Relaxed structures from a DFT study of interstitial Zn in ZrO2 (Pca21)

They can include metastable forms and reference structures, such as a clean host or a free molecule. Learned potentials proposed many of the starting structures, and made any amorphous part.

A periodic cell (O64ZnZr32, charge +2), relaxed in r2SCAN:
97
Lattice="10.5722 0 0 5.2861 -10.1442 0 5.2861 0 -10.1948" pbc="T T T"
Zr 10.683 -8.942 -10.182
Zr 8.076 -1.275 -10.185
Zn 13.787 -8.599 -10.025
O 19.973 -9.971 -8.902
O 14.726 -9.934 -8.943
O 11.981 -5.208 -8.918
O 17.28 -5.243 -8.929
O 9.351 -4.866 -8.927
O 14.627 -4.869 -8.937
O 12.086 -0.169 -8.923
O 6.8 -0.106 -8.915
O 16.627 -7.939 -8.391
O 8.648 -7.256 -8.395
O 13.854 -7.289 -8.443
O 6.035 -2.844 -8.422
O 11.292 -2.847 -8.383
O 8.649 -2.191 -8.387
O 13.948 -2.194 -8.363
O 11.26 -7.942 -8.344
Zr 15.695 -6.268 -7.689
Zr 7.767 -3.897 -7.651
Zr 18.389 -8.943 -7.612
Zr 10.397 -6.247 -7.647
Zr 13.046 -3.855 -7.627
Zr 5.14 -1.194 -7.641
Zr 10.417 -1.181 -7.646
Zr 12.989 -8.93 -7.456
O 9.139 -9.973 -6.35
O 14.408 -9.996 -6.358
O 6.486 -5.281 -6.393
O 11.788 -5.265 -6.371
O 9.131 -4.892 -6.371
O 14.44 -4.893 -6.393
O 11.779 -0.186 -6.386
O 6.468 -0.176 -6.342
O 15.082 -7.317 -5.933
O 7.207 -7.965 -5.805
O 9.837 -7.272 -5.833
O 7.205 -2.895 -5.839
O 12.494 -2.899 -5.815
O 4.566 -2.207 -5.843
O 9.855 -2.208 -5.842
O 12.453 -7.945 -5.733
Zr 10.679 -8.957 -5.056
Zr 15.998 -8.967 -5.135
Zr 8.079 -6.255 -5.103
Zr 13.382 -6.221 -5.105
Zr 5.439 -3.903 -5.126
Zr 10.709 -3.903 -5.101
Zr 8.082 -1.22 -5.089
Zr 13.371 -1.21 -5.113
O 11.969 -0.214 -3.852
O 9.316 -9.97 -3.811
O 14.64 -9.963 -3.83
O 6.694 -5.258 -3.835
O 11.974 -5.286 -3.827
O 9.338 -4.9 -3.827
O 14.628 -4.89 -3.843
O 6.696 -0.196 -3.832
O 5.985 -7.952 -3.325
O 8.648 -7.276 -3.278
O 13.946 -7.263 -3.313
O 5.998 -2.867 -3.297
O 11.276 -2.893 -3.277
O 3.357 -2.198 -3.28
O 8.65 -2.179 -3.272
O 11.268 -7.991 -3.221
Zr 7.72 -8.98 -2.66
Zr 13.099 -8.982 -2.614
Zr 5.121 -6.257 -2.563
Zr 10.411 -6.274 -2.559
Zr 7.753 -3.866 -2.599
Zr 13.043 -3.906 -2.592
Zr 5.122 -1.189 -2.567
Zr 10.432 -1.176 -2.553
O 9.128 -9.919 -1.266
O 14.455 -9.943 -1.272
O 11.799 -5.285 -1.277
O 6.498 -5.206 -1.296
O 3.872 -4.854 -1.291
O 9.182 -4.835 -1.31
O 6.587 -0.239 -1.3
O 1.227 -0.133 -1.272
O 12.596 -7.937 -0.773
O 7.131 -7.802 -0.818
O 1.943 -2.909 -0.763
O 4.587 -7.229 -0.735
O 7.25 -2.908 -0.715
O 4.591 -2.151 -0.733
O 9.906 -2.174 -0.724
O 9.851 -7.278 -0.636
Zr 11.036 -8.986 -0.019
Zr 13.407 -6.205 -0.011
Zr 8.049 -6.003 -0.041
Zr 10.759 -3.89 -0.02
Zr 5.434 -3.848 -0.009
Zr 8.146 -1.222 -0.011

A periodic cell (O64ZnZr32), relaxed in r2SCAN:
97
Lattice="10.5722 0 0 5.2861 -10.1442 0 5.2861 0 -10.1948" pbc="T T T"
Zr 13.302 -6.348 -10.123
O 19.911 -9.863 -8.958
O 9.338 -4.843 -8.956
O 6.676 -0.134 -8.972
O 14.613 -9.963 -8.946
O 17.297 -5.287 -8.916
O 12.047 -5.105 -8.917
O 14.655 -4.893 -8.906
O 11.949 -0.226 -8.943
O 11.434 -7.569 -8.844
O 16.56 -7.954 -8.401
O 5.992 -2.885 -8.374
O 11.267 -2.87 -8.352
O 8.603 -2.176 -8.366
O 13.94 -2.138 -8.398
O 8.744 -7.306 -8.274
O 13.935 -7.282 -8.326
Zr 18.161 -9.004 -7.652
Zr 10.458 -5.996 -7.683
Zr 7.734 -3.871 -7.654
Zr 10.367 -1.186 -7.67
Zr 12.99 -8.982 -7.579
Zn 10.29 -8.605 -7.622
Zr 15.689 -6.25 -7.648
Zr 13.113 -3.821 -7.645
Zr 5.152 -1.162 -7.621
O 9.047 -10.034 -6.364
O 14.436 -9.959 -6.377
O 6.526 -5.292 -6.383
O 11.836 -5.241 -6.365
O 14.455 -4.887 -6.373
O 9.191 -4.831 -6.396
O 11.741 -0.196 -6.392
O 6.624 -0.448 -6.267
O 7.203 -7.977 -5.83
O 12.574 -7.997 -5.762
O 15.171 -7.25 -5.817
O 9.913 -7.195 -5.83
O 7.264 -2.984 -5.777
O 12.509 -2.897 -5.821
O 4.576 -2.243 -5.841
O 9.888 -2.194 -5.807
Zr 10.803 -9.022 -5.124
Zr 15.983 -8.971 -5.103
Zr 8.132 -6.28 -5.144
Zr 13.398 -6.257 -5.096
Zr 5.476 -3.915 -5.1
Zr 10.745 -3.891 -5.077
Zr 8.126 -1.238 -5.079
Zr 13.369 -1.231 -5.085
O 11.986 -0.219 -3.866
O 9.378 -10.003 -3.849
O 14.638 -9.99 -3.826
O 6.727 -5.31 -3.82
O 12.003 -5.275 -3.816
O 9.358 -4.9 -3.821
O 14.646 -4.898 -3.823
O 6.734 -0.201 -3.788
O 8.667 -7.299 -3.351
O 5.981 -8.003 -3.28
O 11.299 -7.955 -3.257
O 13.936 -7.275 -3.302
O 6 -2.917 -3.265
O 11.299 -2.906 -3.272
O 3.362 -2.213 -3.262
O 8.653 -2.24 -3.241
Zr 7.807 -8.996 -2.655
Zr 13.05 -8.953 -2.558
Zr 5.137 -6.272 -2.58
Zr 5.148 -1.2 -2.567
Zr 10.405 -1.223 -2.578
Zr 10.39 -6.282 -2.544
Zr 7.774 -3.947 -2.545
Zr 13.064 -3.913 -2.543
O 9.153 -9.966 -1.307
O 14.458 -9.98 -1.308
O 6.474 -5.277 -1.251
O 11.789 -5.289 -1.267
O 3.857 -4.908 -1.276
O 1.26 -0.242 -1.341
O 6.513 -0.192 -1.274
O 9.113 -4.926 -1.247
O 7.246 -7.974 -0.907
O 4.512 -7.305 -0.823
O 12.498 -7.971 -0.704
O 9.832 -7.279 -0.715
O 1.942 -2.911 -0.711
O 7.221 -2.864 -0.741
O 4.575 -2.172 -0.724
O 9.874 -2.201 -0.725
Zr 5.509 -8.958 -0.213
Zr 10.695 -8.987 -0.037
Zr 13.378 -6.276 -0.016
Zr 10.725 -3.913 -0.009
Zr 5.47 -3.845 -0.032
Zr 2.795 -1.181 -0.022
Zr 8.105 -1.177 -0.032

A periodic cell (O64ZnZr32, charge -2), relaxed in r2SCAN:
97
Lattice="10.5722 0 0 5.2861 -10.1442 0 5.2861 0 -10.1948" pbc="T T T"
Zr 16.085 -8.909 -10.171
Zn 13.446 -8.66 -10.173
Zr 10.818 -9.009 -10.143
Zr 13.415 -6.18 -10.144
Zr 8.054 -1.172 -10.141
O 14.707 -10.085 -8.896
O 19.904 -9.949 -8.922
O 11.949 -5.262 -8.907
O 17.268 -5.289 -8.92
O 9.338 -4.878 -8.914
O 14.628 -4.824 -8.908
O 12.02 -0.176 -8.928
O 6.578 -0.436 -8.799
O 11.29 -2.899 -8.368
O 11.221 -7.995 -8.304
O 16.525 -7.966 -8.323
O 8.605 -7.233 -8.339
O 5.957 -2.973 -8.316
O 8.641 -2.255 -8.344
O 13.894 -2.187 -8.341
O 13.84 -7.032 -8.036
Zr 13.021 -8.952 -7.664
Zr 18.364 -8.966 -7.66
Zr 10.406 -6.247 -7.654
Zr 15.678 -6.231 -7.618
Zr 7.744 -3.912 -7.641
Zr 13.056 -3.926 -7.649
Zr 5.09 -1.223 -7.629
Zr 10.427 -1.234 -7.635
O 9.152 -9.968 -6.371
O 14.429 -9.971 -6.39
O 11.803 -5.265 -6.357
O 9.162 -4.884 -6.366
O 11.814 -0.215 -6.414
O 6.517 -5.279 -6.329
O 14.465 -4.824 -6.312
O 6.499 -0.172 -6.334
O 7.25 -7.989 -5.835
O 9.884 -7.26 -5.845
O 15.188 -7.242 -5.784
O 7.231 -2.895 -5.796
O 12.502 -2.891 -5.833
O 4.599 -2.203 -5.771
O 9.873 -2.19 -5.788
O 12.52 -7.963 -5.745
Zr 15.998 -8.993 -5.198
Zr 10.748 -8.943 -5.089
Zr 8.11 -6.267 -5.113
Zr 13.433 -6.267 -5.087
Zr 10.746 -3.902 -5.085
Zr 8.075 -1.176 -5.106
Zr 13.4 -1.221 -5.126
Zr 5.462 -3.914 -5.045
O 11.96 -0.24 -3.903
O 9.351 -9.984 -3.841
O 14.636 -9.955 -3.849
O 6.77 -5.273 -3.779
O 12.042 -5.253 -3.829
O 9.365 -4.88 -3.821
O 14.71 -4.93 -3.765
O 6.71 -0.191 -3.809
O 5.972 -7.977 -3.473
O 8.718 -7.32 -3.391
O 11.308 -7.963 -3.253
O 5.999 -2.858 -3.251
O 11.284 -2.902 -3.262
O 3.354 -2.2 -3.288
O 8.628 -2.175 -3.265
O 13.961 -7.26 -3.214
Zr 7.702 -8.962 -2.757
Zr 13.077 -8.964 -2.554
Zr 10.407 -1.187 -2.568
Zr 10.437 -6.25 -2.549
Zr 7.779 -3.872 -2.53
Zr 13.093 -3.906 -2.542
Zr 5.123 -1.168 -2.536
Zr 5.242 -6.366 -2.439
O 1.231 -0.199 -1.355
O 14.452 -9.965 -1.295
O 9.144 -9.806 -1.29
O 7.023 -7.621 -1.258
O 11.857 -5.242 -1.293
O 6.498 -5.132 -1.252
O 9.197 -4.808 -1.282
O 6.519 -0.185 -1.274
O 3.892 -4.88 -1.248
O 12.55 -7.952 -0.718
O 10.015 -7.077 -0.734
O 1.927 -2.884 -0.731
O 7.219 -2.838 -0.706
O 9.885 -2.166 -0.701
O 4.559 -2.141 -0.735
O 4.58 -7.267 -0.64
Zr 13.392 -6.242 -0.006
Zr 5.431 -3.851 -0.002
Zr 10.763 -3.881 -0.017
Zr 8.105 -1.157 -0.01

A periodic cell (O64ZnZr32, charge -1, atomic moments summing to 0.8 μB), relaxed in r2SCAN:
97
Lattice="10.5722 0 0 5.2861 -10.1442 0 5.2861 0 -10.1948" pbc="T T T"
Zr 16.172 -8.992 -10.19
Zr 18.668 -6.249 -10.187
Zr 13.331 -6.102 -10.154
Zr 10.691 -3.844 -10.185
Zr 8.057 -1.176 -10.157
Zr 10.798 -8.994 -10.134
O 14.723 -10.037 -8.913
O 19.919 -9.958 -8.92
O 11.919 -5.257 -8.875
O 17.257 -5.291 -8.913
O 9.32 -4.879 -8.906
O 14.605 -4.826 -8.903
O 12.038 -0.195 -8.935
O 6.591 -0.421 -8.812
O 16.561 -7.983 -8.359
O 11.284 -2.891 -8.367
O 8.635 -2.24 -8.364
O 11.203 -8 -8.298
O 8.604 -7.243 -8.342
O 5.958 -2.971 -8.324
O 13.897 -2.191 -8.337
O 13.874 -7.125 -8.171
Zr 12.995 -8.977 -7.668
Zr 18.369 -8.973 -7.651
Zr 10.388 -6.252 -7.637
Zr 15.665 -6.266 -7.647
Zr 7.737 -3.913 -7.636
Zr 13.046 -3.914 -7.627
Zr 5.095 -1.232 -7.624
Zr 10.417 -1.23 -7.634
O 9.15 -9.985 -6.368
O 14.412 -9.993 -6.397
O 9.146 -4.894 -6.356
O 11.808 -0.226 -6.416
O 6.501 -5.295 -6.338
O 11.789 -5.277 -6.341
O 14.444 -4.868 -6.324
O 6.486 -0.191 -6.333
O 7.237 -8.001 -5.836
O 12.501 -7.965 -5.764
O 9.863 -7.275 -5.841
O 15.154 -7.274 -5.827
O 7.219 -2.909 -5.801
O 12.493 -2.909 -5.816
O 4.582 -2.228 -5.777
O 9.863 -2.209 -5.8
Zr 15.981 -9.006 -5.208
Zr 10.739 -8.953 -5.091
Zr 8.089 -6.277 -5.115
Zr 13.413 -6.28 -5.075
Zr 5.448 -3.939 -5.058
Zr 10.731 -3.917 -5.071
Zr 8.071 -1.196 -5.108
Zr 13.391 -1.232 -5.126
O 14.63 -9.972 -3.851
O 11.949 -0.256 -3.897
O 9.336 -9.999 -3.846
O 6.757 -5.287 -3.775
O 12.014 -5.284 -3.804
O 9.361 -4.913 -3.807
O 14.692 -4.938 -3.769
O 6.702 -0.206 -3.813
O 16.53 -7.985 -3.488
O 8.714 -7.335 -3.393
O 6.001 -2.873 -3.263
O 3.348 -2.216 -3.274
O 8.635 -2.19 -3.265
O 11.296 -7.983 -3.236
O 13.956 -7.279 -3.223
O 11.277 -2.916 -3.25
Zr 7.686 -8.965 -2.769
Zr 13.086 -8.988 -2.574
Zr 5.114 -1.188 -2.562
Zr 10.411 -1.195 -2.566
Zr 10.4 -6.288 -2.527
Zr 7.768 -3.878 -2.534
Zr 13.071 -3.926 -2.539
Zr 5.227 -6.375 -2.444
O 14.46 -9.968 -1.291
O 9.162 -9.832 -1.296
O 7.005 -7.599 -1.288
O 11.807 -5.29 -1.263
O 9.183 -4.858 -1.282
O 1.242 -0.169 -1.335
O 6.543 -0.221 -1.284
O 6.459 -5.122 -1.247
O 3.859 -4.894 -1.243
O 12.534 -7.97 -0.725
O 9.856 -7.261 -0.676
O 1.926 -2.895 -0.721
O 7.222 -2.858 -0.701
O 9.89 -2.183 -0.709
O 4.558 -2.142 -0.738
O 4.563 -7.279 -0.641
Zn 8.163 -8.613 -0.018
Zr 10.75 -3.897 -0.005
Zr 8.128 -1.189 -0.01

A periodic cell (O64ZnZr32, charge +1, atomic moments summing to 0.8 μB), relaxed in r2SCAN:
97
Lattice="10.5722 0 0 5.2861 -10.1442 0 5.2861 0 -10.1948" pbc="T T T"
Zr 13.367 -6.288 -10.189
O 9.328 -4.835 -8.964
O 14.616 -9.959 -8.932
O 19.927 -9.891 -8.928
O 17.285 -5.289 -8.926
O 12.033 -5.166 -8.943
O 14.647 -4.874 -8.929
O 11.932 -0.237 -8.946
O 6.686 -0.13 -8.933
O 11.391 -7.701 -8.621
O 16.52 -7.949 -8.417
O 13.934 -7.264 -8.378
O 5.996 -2.896 -8.395
O 11.265 -2.896 -8.362
O 8.602 -2.177 -8.362
O 13.927 -2.145 -8.384
O 8.683 -7.286 -8.29
Zr 18.099 -8.991 -7.665
Zr 15.679 -6.23 -7.657
Zr 10.462 -5.994 -7.694
Zr 7.741 -3.888 -7.658
Zr 13.093 -3.84 -7.652
Zr 10.369 -1.206 -7.665
Zr 13.055 -8.964 -7.614
Zr 5.154 -1.222 -7.634
Zn 10.124 -8.6 -7.518
O 9.09 -9.969 -6.374
O 14.435 -9.962 -6.369
O 6.52 -5.281 -6.388
O 11.827 -5.227 -6.373
O 9.179 -4.858 -6.395
O 14.448 -4.886 -6.381
O 11.744 -0.194 -6.383
O 6.574 -0.346 -6.289
O 9.927 -7.266 -5.899
O 7.181 -7.965 -5.841
O 12.545 -7.981 -5.811
O 15.156 -7.264 -5.84
O 7.239 -2.94 -5.811
O 12.511 -2.878 -5.827
O 4.58 -2.22 -5.843
O 9.874 -2.2 -5.819
Zr 8.121 -6.284 -5.153
Zr 15.983 -8.967 -5.085
Zr 13.398 -6.263 -5.105
Zr 5.469 -3.914 -5.107
Zr 10.75 -3.878 -5.08
Zr 8.115 -1.222 -5.093
Zr 13.382 -1.21 -5.094
Zr 10.821 -9.018 -5.023
O 9.383 -10.008 -3.824
O 14.648 -9.99 -3.813
O 6.733 -5.305 -3.842
O 12.012 -5.277 -3.827
O 9.362 -4.91 -3.842
O 14.655 -4.906 -3.831
O 6.751 -0.205 -3.779
O 12.006 -0.208 -3.849
O 8.687 -7.314 -3.373
O 5.999 -7.991 -3.266
O 11.327 -7.956 -3.251
O 13.951 -7.286 -3.303
O 6.006 -2.916 -3.276
O 11.301 -2.909 -3.269
O 3.368 -2.219 -3.282
O 8.663 -2.234 -3.265
Zr 7.8 -8.984 -2.615
Zr 5.141 -6.27 -2.573
Zr 10.412 -6.263 -2.567
Zr 7.779 -3.932 -2.575
Zr 13.077 -3.915 -2.554
Zr 10.418 -1.22 -2.568
Zr 13.082 -8.961 -2.533
Zr 5.145 -1.218 -2.55
O 9.149 -9.971 -1.291
O 14.465 -9.979 -1.281
O 6.508 -5.273 -1.278
O 11.807 -5.293 -1.279
O 3.875 -4.908 -1.284
O 9.147 -4.91 -1.28
O 1.254 -0.229 -1.312
O 6.516 -0.198 -1.274
O 7.239 -7.962 -0.826
O 4.547 -7.29 -0.773
O 9.846 -7.279 -0.76
O 7.224 -2.87 -0.751
O 12.508 -7.984 -0.692
O 1.946 -2.905 -0.723
O 4.571 -2.18 -0.722
O 9.871 -2.201 -0.724
Zr 5.499 -8.97 -0.149
Zr 10.691 -8.992 -0.051
Zr 13.38 -6.279 -0.016
Zr 5.471 -3.863 -0.049
Zr 10.744 -3.913 -0.032
Zr 2.791 -1.185 -0.008
Zr 8.101 -1.191 -0.023

A periodic cell (O64ZnZr32, charge +2), relaxed in r2SCAN:
97
Lattice="10.5722 0 0 5.2861 -10.1442 0 5.2861 0 -10.1948" pbc="T T T"
Zr 10.721 -8.953 -10.188
Zr 16.024 -8.92 -10.155
Zr 18.682 -6.275 -10.17
Zr 13.383 -6.245 -10.193
Zr 10.759 -3.888 -10.187
Zr 13.328 -1.203 -10.142
Zr 8.152 -1.245 -9.96
O 14.695 -9.974 -8.898
O 19.954 -9.955 -8.922
O 12.028 -5.245 -8.91
O 17.287 -5.243 -8.932
O 9.37 -4.869 -8.91
O 14.673 -4.859 -8.932
O 12.028 -0.156 -8.877
O 6.749 -0.136 -8.902
O 6.1 -2.803 -8.493
O 11.31 -7.92 -8.389
O 16.603 -7.921 -8.386
O 13.97 -7.257 -8.399
O 8.67 -7.239 -8.367
O 11.335 -2.852 -8.388
O 13.965 -2.183 -8.354
O 8.722 -2.203 -8.25
Zr 15.716 -6.23 -7.66
Zr 5.163 -1.172 -7.676
Zr 13.075 -8.916 -7.632
Zr 18.371 -8.923 -7.644
Zr 10.451 -6.233 -7.642
Zr 7.775 -3.924 -7.639
Zr 13.079 -3.882 -7.642
Zr 10.489 -1.173 -7.593
O 9.188 -9.927 -6.389
O 14.461 -9.938 -6.376
O 6.528 -5.243 -6.381
O 11.815 -5.232 -6.365
O 14.458 -4.884 -6.374
O 9.184 -4.847 -6.363
O 6.517 -0.174 -6.369
O 11.841 -0.159 -6.346
O 7.21 -2.869 -5.856
O 4.598 -2.19 -5.877
O 12.509 -7.951 -5.829
O 7.228 -7.931 -5.827
O 15.159 -7.269 -5.842
O 9.879 -7.249 -5.833
O 12.507 -2.852 -5.833
O 9.897 -2.138 -5.751
Zr 8.063 -1.154 -5.153
Zr 13.436 -1.157 -5.192
Zr 10.727 -8.958 -5.095
Zr 16.034 -8.946 -5.101
Zr 13.399 -6.273 -5.132
Zr 8.116 -6.229 -5.131
Zr 5.462 -3.875 -5.1
Zr 10.748 -3.854 -5.094
O 9.38 -9.996 -3.816
O 14.581 -9.9 -3.834
O 6.715 -5.276 -3.833
O 11.978 -5.286 -3.848
O 9.364 -4.852 -3.817
O 14.656 -4.925 -3.836
O 6.713 -0.195 -3.803
O 12.055 -0.199 -3.809
O 3.442 -2.327 -3.376
O 5.995 -7.969 -3.282
O 11.263 -7.947 -3.283
O 8.651 -7.229 -3.319
O 13.911 -7.236 -3.267
O 5.989 -2.904 -3.278
O 8.559 -2.211 -3.324
O 11.315 -2.835 -3.184
Zr 13.007 -8.916 -2.551
Zr 5.142 -6.281 -2.554
Zr 10.401 -6.246 -2.567
Zr 13.102 -4.112 -2.583
Zr 7.749 -3.93 -2.552
Zr 10.124 -1.167 -2.555
Zr 7.786 -8.842 -2.531
Zr 5.184 -1.196 -2.525
Zn 2.12 -1.482 -2.341
O 8.97 -10.121 -1.303
O 14.31 -9.985 -1.261
O 6.512 -5.27 -1.271
O 11.805 -5.262 -1.282
O 3.879 -4.926 -1.265
O 9.154 -4.905 -1.273
O 1.07 -0.181 -1.299
O 6.425 -0.146 -1.235
O 9.815 -7.322 -0.796
O 7.213 -2.873 -0.758
O 2.002 -2.843 -0.8
O 7.211 -7.94 -0.739
O 12.489 -7.93 -0.712
O 4.567 -7.294 -0.748
O 4.602 -2.212 -0.689
O 9.801 -2.212 -0.743
Zr 10.742 -3.871 -0.034

A periodic cell (O64ZnZr32, charge +2), relaxed in r2SCAN:
97
Lattice="10.5722 0 0 5.2861 -10.1442 0 5.2861 0 -10.1948" pbc="T T T"
Zr 16.289 -8.972 -10.19
Zr 18.671 -6.214 -10.187
Zr 10.715 -3.865 -10.187
Zr 8.074 -1.313 -10.155
Zr 13.419 -1.223 -10.179
Zr 10.675 -8.938 -10.147
Zn 13.69 -8.708 -9.952
O 12.238 -10.093 -8.961
O 14.831 -9.985 -8.945
O 20.026 -10.006 -8.864
O 11.975 -5.223 -8.899
O 17.267 -5.227 -8.904
O 9.337 -4.867 -8.904
O 14.623 -4.881 -8.913
O 12.135 -0.145 -8.895
O 13.853 -7.302 -8.454
O 6.057 -2.785 -8.457
O 16.626 -7.92 -8.382
O 8.642 -7.269 -8.398
O 11.294 -2.851 -8.386
O 8.652 -2.205 -8.368
O 11.25 -7.919 -8.307
O 13.942 -2.221 -8.347
Zr 15.684 -6.27 -7.671
Zr 18.384 -8.932 -7.583
Zr 10.377 -6.243 -7.627
Zr 7.755 -3.896 -7.632
Zr 13.028 -3.874 -7.611
Zr 5.108 -1.232 -7.574
Zr 10.427 -1.195 -7.624
Zr 13.007 -8.853 -7.358
O 6.458 -5.283 -6.367
O 14.422 -4.903 -6.365
O 11.754 -0.185 -6.357
O 9.1 -9.987 -6.31
O 14.388 -10.017 -6.344
O 11.764 -5.27 -6.344
O 9.102 -4.896 -6.346
O 6.442 -0.153 -6.347
O 15.001 -7.365 -5.962
O 7.158 -7.952 -5.802
O 9.792 -7.295 -5.833
O 7.156 -2.878 -5.849
O 12.463 -2.9 -5.811
O 4.527 -2.225 -5.823
O 9.823 -2.226 -5.827
O 12.398 -7.925 -5.662
Zr 15.97 -8.973 -5.116
Zr 8.058 -6.262 -5.077
Zr 13.362 -6.208 -5.063
Zr 5.421 -3.915 -5.091
Zr 10.684 -3.905 -5.074
Zr 8.058 -1.226 -5.074
Zr 13.329 -1.22 -5.077
Zr 10.635 -8.968 -5.031
O 9.289 -9.982 -3.779
O 14.611 -9.967 -3.812
O 6.68 -5.256 -3.811
O 11.953 -5.292 -3.796
O 9.321 -4.913 -3.801
O 14.614 -4.903 -3.815
O 6.667 -0.207 -3.82
O 11.942 -0.215 -3.827
O 5.964 -7.949 -3.325
O 8.629 -7.295 -3.277
O 13.93 -7.273 -3.293
O 5.98 -2.87 -3.283
O 11.26 -2.891 -3.27
O 3.34 -2.216 -3.271
O 8.628 -2.191 -3.273
O 11.236 -8.007 -3.185
Zr 7.696 -8.988 -2.626
Zr 13.069 -8.989 -2.591
Zr 7.741 -3.868 -2.57
Zr 13.022 -3.911 -2.567
Zr 5.109 -6.27 -2.531
Zr 10.386 -6.293 -2.528
Zr 5.102 -1.194 -2.539
Zr 10.406 -1.178 -2.532
O 11.771 -5.291 -1.252
O 6.485 -5.212 -1.275
O 3.849 -4.868 -1.27
O 9.16 -4.854 -1.285
O 6.552 -0.241 -1.273
O 1.18 -0.141 -1.252
O 9.078 -9.948 -1.244
O 14.423 -9.946 -1.243
O 12.579 -7.929 -0.769
O 7.123 -7.803 -0.825
O 1.916 -2.916 -0.764
O 4.578 -7.232 -0.713
O 7.23 -2.901 -0.708
O 4.569 -2.182 -0.73
O 9.874 -2.195 -0.728
O 9.815 -7.308 -0.631
Zr 8.042 -6.044 -0.026
Zr 10.736 -3.893 -0.008
